Crystal record: Pt2Pd2Co5 (C2/m)

This crystal was modelled from Pt2Pd2Ni5 (C2/m) by replacing Ni by Co.

VASP relaxed the cell in PBEsol, with PBE PAW potentials (Co, Pd, Pt), a 450 eV cutoff, Gaussian smearing of 0.1 eV. That geometry also served for r2SCAN (Quantum ESPRESSO). A copy was also relaxed with the machine-learned potential MACE-MPA-0.

Computing times, on virtual CPUs of a shared Intel Xeon server
Method | k-points | One run
PBEsol (VASP) | 9×9×6 | not given
r2SCAN (Quantum ESPRESSO) | 9×9×6 | 76 min on 16 CPUs
OFR2 (VASP) | 9×9×6 | not given
MACE-MPA-0 | n/a | under 1 s on 1 CPU
PBEsol+DMFT (w2dynamics) | 10×10×6 | not given
One run is the wall time to compute the 9-atom cell from scratch, at fixed geometry with those k-points, plus any analysis of its bands, orbitals and charges, which differs between methods. DMFT's k-points and times are for primitive cells, which can have fewer atoms, and one run covers its bands and all the iterations of its loop.

The density of states is a broadened average over interpolated bands, and can be 20% or more from the value at the Fermi level itself. The spins were started parallel, and another order may lie lower.

data_Pt2Pd2Co5
_symmetry_space_group_name_H-M 'C2/m'
_symmetry_Int_Tables_number 12
_cell_length_a 10.959
_cell_length_b 3.736
_cell_length_c 5.801
_cell_angle_alpha 90
_cell_angle_beta 108.48
_cell_angle_gamma 90
loop_
_atom_site_label
_atom_site_fract_x
_atom_site_fract_y
_atom_site_fract_z
Co1 0 0 0
Co2 0.2178 0 0.3086
Co3 0.3321 0 0.0047
Pd1 0.1201 0 0.6768
Pt1 0.5627 0 0.3219

Spin moment per atom (μB): PBEsol gives 1.16, r2SCAN gives 1.27
Volume per atom (Å³): PBEsol gives 12.52, MACE-MPA-0 gives 13.20
Bulk modulus (GPa): MACE-MPA-0 gives 203
Density of states at E_F (states/eV per atom): PBEsol gives 0.98, r2SCAN gives 0.76

It has no band gap in PBEsol, and the states at the Fermi level are mainly Co d. Dynamical mean-field theory (PBEsol+DMFT in w2dynamics; U = 7.3 eV and J = 0.88 eV on Co d; U = 5.1 eV and J = 0.7 eV on Pd d) describes the paramagnet at 600 K. Such results depend on U and J. The paramagnet is a metal whose quasiparticles are damped, so its mass enhancement is rough. It has a mass enhancement of 3.1 and unscreened d moments of up to 1.3 μB.

At 0 K, MACE-MPA-0 finds no imaginary vibration in a supercell of 72 atoms.